Relaxed structures: ReO3

One point defect at a time was put into ReO3: O vacancy; Re vacancy. The perfect cell has 32 atoms. Its lattice was held, and the atoms relaxed.

ReO3 (Pm-3m), relaxed in rev-vdW-DF2 (CP2K):
{"group": "Pm-3m", "cell": {"a": 3.754}, "sites": [["O", "3d", 0, 0, 0.5], ["Re", "1a", 0, 0, 0]]}

A neutral O vacancy in ReO3 (Pm-3m), 32-atom cell, relaxed in rev-vdW-DF2 (CP2K):
{"group": "P4/mmm", "cell": {"a": 7.508, "c": 7.508}, "sites": [["O", "1b", 0, 0, 0.5], ["O", "1c", 0.5, 0.5, 0], ["O", "1d", 0.5, 0.5, 0.5], ["O", "2e", 0, 0.5, 0.5], ["O", "2f", 0, 0.5, 0], ["O", "8s", 0, 0.2462, 0.241], ["O", "8t", 0.2488, 0.5, 0.2502], ["Re", "2g", 0, 0, 0.252], ["Re", "2h", 0.5, 0.5, 0.25], ["Re", "4i", 0, 0.5, 0.2489]]}

A neutral Re vacancy in ReO3 (Pm-3m), 32-atom cell, relaxed in rev-vdW-DF2 (CP2K):
{"group": "Pm-3m", "cell": {"a": 7.508}, "sites": [["O", "6e", 0, 0, 0.2644], ["O", "6f", 0.2518, 0.5, 0.5], ["O", "12h", 0, 0.2548, 0.5], ["Re", "1b", 0.5, 0.5, 0.5], ["Re", "3c", 0, 0.5, 0.5], ["Re", "3d", 0, 0, 0.5]]}
